YPt3P (I4mm)

The starting structure is a calculated one from the Alexandria database (agm005805945).

The geometry is from r2SCAN (VASP, 450 eV cutoff) under symmetry constraints. Single-point runs followed with the hybrid HSE06 (VASP). Values from PBEsol (VASP) and the machine-learned potential PET-OMAD-S follow a separate relaxation.

Computing times, on virtual CPUs of a shared Intel Xeon server
Method | k-points | One run
r2SCAN (VASP) | 9×9×9 | not given
r2SCAN (GPAW) | 9×9×9 | 1.7 min on 8 CPUs
PBEsol (VASP) | 9×9×9 | not given
MS1 (VASP) | 9×9×9 | not given
HSE06 (VASP) | 8×8×8 | not given
PET-OMAD-S | n/a | under 1 s on 1 CPU
One run is the wall time to compute the 5-atom cell from scratch, at fixed geometry with those k-points, plus any analysis of its bands, orbitals and charges, which differs between methods. HSE06 (VASP) takes its exact exchange from every second k-point along each axis.

The formation energy's elemental references include orthorhombic P. HSE06 tends to make a metal's bands too wide and its moments too large, so a GGA is often nearer to measurement. The density of states is a broadened average over interpolated bands, and can be 20% or more from the value at the Fermi level itself.

The crystal is tetragonal (I4mm). Its primitive cell in extended XYZ format, in Å:
5
Lattice="3.9834 0 0 0 3.9834 0 1.9917 -1.9917 5.4623" pbc="T T T"
P 1.992 1.992 1.327
Y 1.992 1.992 5.457
Pt 3.983 0 4.564
Pt 3.983 1.992 2.591
Pt 1.992 0 2.591

Property | Method and value
Formation energy (eV/atom) | r2SCAN gives −1.115, PBEsol gives −1.044, PET-OMAD-S gives −1.009
Volume per atom (Å³) | r2SCAN gives 17.33, PBEsol gives 16.98, PET-OMAD-S gives 17.07
Bulk modulus (GPa) | PBEsol gives 191, PET-OMAD-S gives 178
Density of states at E_F (states/eV per atom) | r2SCAN gives 0.36, HSE06 gives 0.27, PBEsol gives 0.36
Shear modulus (GPa) | PBEsol gives 70, PET-OMAD-S gives 58
Debye temperature from elasticity (K) | PBEsol gives 293, PET-OMAD-S gives 267
Highest phonon at Γ (cm⁻¹) | PBEsol gives 464, PET-OMAD-S gives 455

It has no band gap in r2SCAN. It has none in HSE06 either.

At 0 K, PBEsol finds no imaginary vibration at the zone centre.